Relaxed structures: IrRh2Pt

In IrRh2Pt, one Rh atom in 16 was replaced by Mn or Au. All runs used one cell of 32 atoms, in which the atoms and the lattice relaxed.

IrRh2Pt (P4/mmm), relaxed in r2SCAN+rVV10:
{"group": "P4/mmm", "cell": {"a": 2.705, "c": 7.703}, "sites": [["Ir", "1c", 0.5, 0.5, 0], ["Pt", "1d", 0.5, 0.5, 0.5], ["Rh", "2g", 0, 0, 0.2408]]}

Mn substituting for Rh in IrRh2Pt (P4/mmm), 1 in 16, spin-polarized, relaxed in r2SCAN:
{"group": "I4mm", "cell": {"a": 7.677, "c": 15.446}, "sites": [["Ir", "8d", 0, 0.249, 0.9999], ["Ir", "8d", 0, 0.25, 0.5], ["Mn", "2a", 0, 0, 0.1239], ["Pt", "8d", 0, 0.2495, 0.2493], ["Pt", "8d", 0, 0.2508, 0.7501], ["Rh", "2a", 0, 0, 0.3796], ["Rh", "2a", 0, 0, 0.6207], ["Rh", "2a", 0, 0, 0.8799], ["Rh", "4b", 0, 0.5, 0.1198], ["Rh", "4b", 0, 0.5, 0.3796], ["Rh", "8c", 0.2497, 0.2497, 0.1205], ["Rh", "8c", 0.25, 0.25, 0.8796]]}

Mn substituting for Rh in IrRh2Pt (P4/mmm), 1 in 16, spin-polarized, relaxed in PBEsol:
{"group": "I4mm", "cell": {"a": 7.631, "c": 15.348}, "sites": [["Ir", "8d", 0, 0.2479, 0.0006], ["Ir", "8d", 0, 0.25, 0.5002], ["Mn", "2a", 0, 0, 0.1218], ["Pt", "8d", 0, 0.2486, 0.2488], ["Pt", "8d", 0, 0.2508, 0.7501], ["Rh", "2a", 0, 0, 0.3794], ["Rh", "2a", 0, 0, 0.6213], ["Rh", "2a", 0, 0, 0.8793], ["Rh", "4b", 0, 0.5, 0.1203], ["Rh", "4b", 0, 0.5, 0.3793], ["Rh", "8c", 0.2486, 0.2486, 0.1209], ["Rh", "8c", 0.2498, 0.2498, 0.3793]]}

Mn substituting for Rh in IrRh2Pt (P4/mmm), 1 in 16, spin-polarized, relaxed in r2SCAN+rVV10:
{"group": "I4mm", "cell": {"a": 7.654, "c": 15.395}, "sites": [["Ir", "8d", 0, 0.2489, 0], ["Ir", "8d", 0, 0.2501, 0.5], ["Mn", "2a", 0, 0, 0.1237], ["Pt", "8d", 0, 0.2494, 0.2492], ["Pt", "8d", 0, 0.2508, 0.7501], ["Rh", "2a", 0, 0, 0.3795], ["Rh", "2a", 0, 0, 0.6209], ["Rh", "2a", 0, 0, 0.8797], ["Rh", "4b", 0, 0.5, 0.12], ["Rh", "4b", 0, 0.5, 0.3794], ["Rh", "8c", 0.2497, 0.2497, 0.1207], ["Rh", "8c", 0.25, 0.25, 0.3794]]}

Au substituting for Rh in IrRh2Pt (P4/mmm), 1 in 16, relaxed in r2SCAN:
{"group": "I4mm", "cell": {"a": 7.693, "c": 15.509}, "sites": [["Au", "2a", 0, 0, 0.1235], ["Ir", "8d", 0, 0.25, 0.4993], ["Ir", "8d", 0, 0.2537, 0.998], ["Pt", "8d", 0, 0.2499, 0.7504], ["Pt", "8d", 0, 0.2526, 0.2517], ["Rh", "2a", 0, 0, 0.3798], ["Rh", "2a", 0, 0, 0.6193], ["Rh", "2a", 0, 0, 0.8805], ["Rh", "4b", 0, 0.5, 0.1199], ["Rh", "4b", 0, 0.5, 0.3799], ["Rh", "8c", 0.2459, 0.2459, 0.6201], ["Rh", "8c", 0.2494, 0.2494, 0.8798]]}

Au substituting for Rh in IrRh2Pt (P4/mmm), 1 in 16, relaxed in PBEsol:
{"group": "I4mm", "cell": {"a": 7.655, "c": 15.42}, "sites": [["Au", "2a", 0, 0, 0.1235], ["Ir", "8d", 0, 0.2499, 0.4994], ["Ir", "8d", 0, 0.2535, 0.9982], ["Pt", "8d", 0, 0.2499, 0.7504], ["Pt", "8d", 0, 0.2525, 0.2516], ["Rh", "2a", 0, 0, 0.3794], ["Rh", "2a", 0, 0, 0.6198], ["Rh", "2a", 0, 0, 0.88], ["Rh", "4b", 0, 0.5, 0.1203], ["Rh", "4b", 0, 0.5, 0.3796], ["Rh", "8c", 0.2462, 0.2462, 0.6205], ["Rh", "8c", 0.2495, 0.2495, 0.8794]]}

Au substituting for Rh in IrRh2Pt (P4/mmm), 1 in 16, relaxed in r2SCAN+rVV10:
{"group": "I4mm", "cell": {"a": 7.67, "c": 15.455}, "sites": [["Au", "2a", 0, 0, 0.1235], ["Ir", "8d", 0, 0.2499, 0.4994], ["Ir", "8d", 0, 0.2536, 0.9981], ["Pt", "8d", 0, 0.2499, 0.7504], ["Pt", "8d", 0, 0.2525, 0.2516], ["Rh", "2a", 0, 0, 0.3795], ["Rh", "2a", 0, 0, 0.6195], ["Rh", "2a", 0, 0, 0.8802], ["Rh", "4b", 0, 0.5, 0.1201], ["Rh", "4b", 0, 0.5, 0.3798], ["Rh", "8c", 0.246, 0.246, 0.6203], ["Rh", "8c", 0.2494, 0.2494, 0.8796]]}
